Relaxed structures: AlBN2

In AlBN2, one Al atom in 8 was replaced by Zn or Pb. All runs used one cell of 32 atoms, in which the atoms and the lattice relaxed.

Zn substituting for Al in AlBN2 (P-4m2), 1 in 8, spin-polarized, relaxed in PBE (VASP):
{"group": "I-42m", "cell": {"a": 7.911, "c": 8.414}, "sites": [["Al", "2a", 0, 0, 0], ["Al", "4c", 0, 0.5, 0], ["Al", "8i", 0.2452, 0.2452, 0.4991], ["B", "16j", 0.0016, 0.2505, 0.7526], ["N", "8i", 0.1266, 0.1266, 0.1423], ["N", "8i", 0.1282, 0.1282, 0.657], ["N", "16j", 0.1217, 0.3729, 0.3557], ["Zn", "2b", 0, 0, 0.5]]}

Pb substituting for Al in AlBN2 (P-4m2), 1 in 8, spin-polarized, relaxed in PBE (VASP):
{"group": "I-42m", "cell": {"a": 8.053, "c": 8.48}, "sites": [["Al", "2a", 0, 0, 0], ["Al", "4c", 0, 0.5, 0], ["Al", "8i", 0.249, 0.249, 0.0011], ["B", "16j", 0.0066, 0.2539, 0.7559], ["N", "8i", 0.1237, 0.1237, 0.1418], ["N", "8i", 0.142, 0.142, 0.6693], ["N", "16j", 0.1182, 0.3716, 0.358], ["Pb", "2b", 0, 0, 0.5]]}
